Crystal record: Ti4Fe2As3 (Amm2)

The starting structure is a calculated one, made by putting other elements into a structure from the Materials Project or the Crystallography Open Database and relaxing it with the learned potential PET-OMat.

How was it computed?
We optimised the atoms and lattice with plane-wave r2SCAN in our DFT code, keeping the symmetry. We then ran the hybrid HSE06 (our DFT code) on the result.

Computing times, on virtual CPUs of a shared AMD EPYC server
Method | k-points | One run
r2SCAN (our DFT code) | 9×6×6 | 1.9 min on 2 CPUs
r2SCAN (VASP) | 9×6×6 | not given
r2SCAN+rVV10 (our DFT code) | 9×6×6 | 1.8 min on 1 CPU
HSE06 (our DFT code) | 9×6×6 | 2.3 min on 12 CPUs
PBEsol+DMFT (w2dynamics) | 10×6×6 | not given
One run is the wall time to compute the 9-atom cell from scratch, at fixed geometry with those k-points, plus any analysis of its bands, orbitals and charges, which differs between methods. DMFT's k-points and times are for primitive cells, which can have fewer atoms, and one run covers its bands and all the iterations of its loop.

r2SCAN tends to overstate a metal's moments. HSE06 tends to make a metal's bands too wide and its moments too large, so a GGA is often nearer to measurement. Bulk Ti4Fe2As3 was computed with parallel spins. At its relaxed geometry under PBEsol, the lower of two antiparallel starts ends within 15 meV per magnetic atom, so the true order is left open. That test may not hold for r2SCAN, which finds much larger moments.

Where are the atoms?
data_Ti4Fe2As3
_symmetry_space_group_name_H-M 'Amm2'
_symmetry_Int_Tables_number 38
_cell_length_a 3.469
_cell_length_b 11.499
_cell_length_c 6.601
_cell_angle_alpha 90
_cell_angle_beta 90
_cell_angle_gamma 90
loop_
_atom_site_label
_atom_site_fract_x
_atom_site_fract_y
_atom_site_fract_z
Ti1 0 0 0.0048
Ti2 0.5 0 0.6597
Ti3 0 0.2964 0.1123
Fe1 0.5 0.1321 0.2868
As1 0 0 0.3914
As2 0.5 0.3334 0.4157

What does the calculation predict?
Property | r2SCAN | HSE06
Formation energy (eV/atom) | −0.745 | n/a
Spin moment per atom (μB) | 0.45 | 0.56
Volume per atom (Å³) | 14.63 | n/a

It has no band gap in r2SCAN, and the states at the Fermi level are mainly Ti d and Fe d. It has none in HSE06 either. PBEsol in our DFT code disagrees on the spin moment per atom, giving 0.24 μB. The hybrid HISS in our DFT code has no result, as its electronic state failed the program's own checks. The machine-learned potential SevenNet-0 has no result, as it relaxes the parent to another structure. Dynamical mean-field theory (PBEsol+DMFT in w2dynamics; U = 6.6 eV and J = 0.82 eV on Fe d; U = 3.7 eV and J = 0.57 eV on Ti d; a static U of 2 eV on As p) describes the paramagnet at 600 K. Such results depend on U and J, and some true Mott insulators stay metals. The paramagnet is a metal whose quasiparticles are damped, so its mass enhancement is rough. It has a mass enhancement of 2.5 and unscreened d moments of up to 1.2 μB.

What is known of its stability?
At 0 K, PBEsol in our DFT code finds no imaginary vibration at the zone centre.